Magnetic moments of Li2FeMn3O8 (R-3m)

The starting structure is Materials Project mp-756879.

Method
VASP relaxed the atoms and the lattice in PBE+U, with PBE PAW potentials (Li_sv, O, Mn_pv, Fe_pv), a 520 eV cutoff, Gaussian smearing of 0.05 eV, U = 3.9 eV on Mn d, U = 5.3 eV on Fe d and 5×5×5 k-points along the computed cell's own vectors. r2SCAN was run once at that geometry, with no U, from the same starting spins. The spins are collinear and spin–orbit coupling is left out, so no moment has an orbital part. An atom's moment is the part within a sphere round it, so the atoms' moments needn't add up to the cell's. In a test, such moments on V to Ni lay typically 0.2 to 0.4 μB from measured ordered moments. In a test, a search of spin orders like the one below ended with antiparallel spins for three in four known antiferromagnets, and with parallel ones for seven in eight ferromagnets.

Computing times, on virtual CPUs of a shared server
Method | k-points | Work | Runs | Total CPU time
PBE+U (VASP) | 5×5×5 | 1 cell of 14 atoms, relaxed | 7 | 4.6 h
r2SCAN (VASP) | 5×5×5 | 1 cell of 14 atoms, fixed geometry | 1 | 20 min
A total includes any relaxation, mostly from another method's geometry, and further runs for band edges, spin states, other properties or references, whose cells and meshes can differ.

A machine-learned potential finds that the relaxed structure, once disturbed, distorts and gains about 14 meV per atom or more. In a metal, r2SCAN tends to overstate moments. The PBE+U formation energy is against the pure elements, each relaxed by the same method but with no U on Mn or Fe. It includes the fitted corrections of Wang et al. (2021) that the Materials Project uses: −0.687 eV for each O, −1.668 eV for each Mn and −2.256 eV for each Fe. In a test on known compounds, such values lay typically 0.05 eV per atom from measured enthalpies, and over 0.18 in one case of ten. It doesn't show whether the crystal is stable against other compounds.

Results
Property | Method and value
Net spin moment of the 14-atom cell | PBE+U gives 15.00 μB, r2SCAN gives 14.76 μB
Formation energy | PBE+U gives −1.999 eV/atom
Volume | PBE+U gives 10.54 Å³ per atom

In PBE+U the state given has parallel spins, and no gap or one of under 0.1 eV. Its spins started with sizes of 5 μB on Mn and 5 μB on Fe. The crystal was first relaxed from a start with parallel spins, and two other patterns of signs were then tried at that geometry. The first state is the one given. The nearest other had antiparallel spins that don't cancel, with a net moment of 1.31 μB for this cell, and lay 10 meV per atom of Fe or Mn above it. So small a difference leaves the true order open. The relaxation kept the symmetry of the atoms and their starting spins. Any distortions of under 0.02 Å were then averaged out.

Structure
The crystal is trigonal, R-3m (No. 166, hexagonal axes), with a = 5.933 Å, c = 14.513 Å. These and the sites are of the conventional cell, and the computed one has 14 atoms.

Element | Site | Position | Spin moment in PBE+U (μB) | Spin moment in r2SCAN (μB)
Li | 6c | 0, 0, 0.1197 | 0.00 | 0.00
O | 6c | 0, 0, 0.2602 | −0.11 | −0.01
O | 18h | 0.1832, 0.3664, 0.0750 | 0.01 | 0.09
Mn | 9e | 0, 1/2, 0 | 3.52 | 3.24
Fe | 3b | 0, 0, 1/2 | 4.32 | 4.14